Relaxed structures: CdInAlO4

In CdInAlO4, a fraction x of the Cd atoms was replaced by Zn. Every composition used one cell of 14 atoms with 2 of these sites, and the atoms and the lattice relaxed.

ZnCdIn2Al2O8 (Imm2), relaxed in PBE (VASP):
{"group": "Imm2", "cell": {"a": 6.038, "b": 6.34, "c": 8.827}, "sites": [["Al", "4c", 0.2481, 0.5, 0.2499], ["Cd", "2a", 0, 0, 0.368], ["In", "4d", 0, 0.2505, 0.9997], ["O", "4c", 0.2366, 0.5, 0.0346], ["O", "4c", 0.2444, 0, 0.9736], ["O", "4d", 0, 0.2133, 0.7514], ["O", "4d", 0, 0.2991, 0.2464], ["Zn", "2b", 0, 0.5, 0.6209]]}
